Hexagonal GeHgSeTe from first principles

This crystal was modelled from SnHgSeTe (P-6m2; itself made from GaSe by substitution) by replacing Sn by Ge.

How was it computed?
Structure relaxed by r2SCAN+rVV10 in our DFT code. Relaxed separately: rVV10 (our DFT code).

Computing times, on virtual CPUs of a shared AMD EPYC server
Method | k-points | One run
r2SCAN+rVV10 (our DFT code) | 9×9×3 | 86 s on 1 CPU
rVV10 (our DFT code) | 9×9×3 | 55 s on 1 CPU
r2SCAN (our DFT code) | 9×9×3 | 59 s on 1 CPU
v2-sregTM (VASP) | 9×9×3 | not given
HISS (our DFT code) | 5×5×2 | 2 min on 2 CPUs
HSE06 (our DFT code) | 9×9×3 | 2.6 min on 12 CPUs
One run is the wall time to compute the 8-atom cell from scratch, at fixed geometry with those k-points, plus any analysis of its bands, orbitals and charges, which differs between methods.

A machine-learned potential finds that this structure, once disturbed, distorts and gains at least 104 meV per atom. The density of states is a broadened average over interpolated bands, and can be 20% or more from the value at the Fermi level itself.

What does the calculation predict?
Formation energy (eV/atom): r2SCAN+rVV10 gives 0.059, rVV10 gives 0.037
Volume per atom (Å³): r2SCAN+rVV10 gives 34.21, rVV10 gives 35.32
Density of states at E_F (states/eV per atom): r2SCAN+rVV10 gives 0.08, rVV10 gives 0.08
Highest phonon at Γ (cm⁻¹): r2SCAN+rVV10 gives 168, rVV10 gives 151

It has no band gap in r2SCAN+rVV10. It has none in HSE06 either.

What is known of its stability?
At 0 K, r2SCAN+rVV10 finds a vibration that is very soft or unstable. In r2SCAN+rVV10 it is unstable against its elements.

Where are the atoms?
The crystal is hexagonal (P-6m2). Its primitive cell in JSON:
{"lattice_angstrom": [[4.6658, 0.0, 0.0], [-2.3329, 4.0407, 0.0], [0.0, 0.0, 14.5155]], "species": ["Se", "Se", "Ge", "Ge", "Te", "Te", "Hg", "Hg"], "fractional": [[0.3333, 0.6667, 0.8739], [0.3333, 0.6667, 0.1261], [0.0, 0.0, 0.8362], [0.0, 0.0, 0.1638], [0.0, 0.0, 0.3676], [0.0, 0.0, 0.6324], [0.3333, 0.6667, 0.3123], [0.3333, 0.6667, 0.6877]]}